Trigonal TiAgAl from first principles

This crystal was derived from TiCuAl (P3m1; itself made from Al by substitution) by replacing Cu by Ag.

We optimised the atoms and lattice with plane-wave PBE in our DFT code, keeping the symmetry. For comparison we relaxed it with the machine-learned potential MACE-MPA-0, r2SCAN (our DFT code) and PBEsol (VASP).

Computing times, on virtual CPUs of a shared Intel Xeon (Granite Rapids) server
Method | k-points | One run
PBE (our DFT code) | 14×14×5 | 21 s on 1 CPU
PBEsol (VASP) | 14×14×5 | not given
r2SCAN (our DFT code) | 14×14×5 | 20 s on 1 CPU
HSE03 (our DFT code) | 8×8×3 | 77 s on 1 CPU
MACE-MPA-0 | n/a | under 1 s on 1 CPU
One run is the wall time to compute the 3-atom cell from scratch, at fixed geometry with those k-points, plus any analysis of its bands, orbitals and charges, which differs between methods.

The crystal is trigonal (P3m1). Its primitive cell in fractional coordinates:
a, b, c = 2.884, 2.884, 7.053 Å; α, β, γ = 90°, 90°, 120°
Al 0.3333 0.6667 0.6692
Ti 0 0 0.9926
Ag 0.6667 0.3333 0.3383

At 0 K, PBE finds no imaginary vibration at the zone centre.

Property | PBE | MACE-MPA-0 | r2SCAN | PBEsol
Formation energy (eV/atom) | −0.058 | −0.053 | −0.040 | −0.075
Volume per atom (Å³) | 16.94 | 17.07 | 16.59 | 16.21
Bulk modulus (GPa) | 100 | 94 | 109 | 113
Shear modulus (GPa) | 34 | 26 | 45 | 37
Debye temperature from elasticity (K) | 311 | 273 | 354 | 321
Highest TO phonon at Γ (cm⁻¹) | 283 | 255 | 297 | 294

It has no band gap in PBE. In VASP, PBE gives a shear modulus of 40 GPa and a Debye temperature from elasticity of 336 K.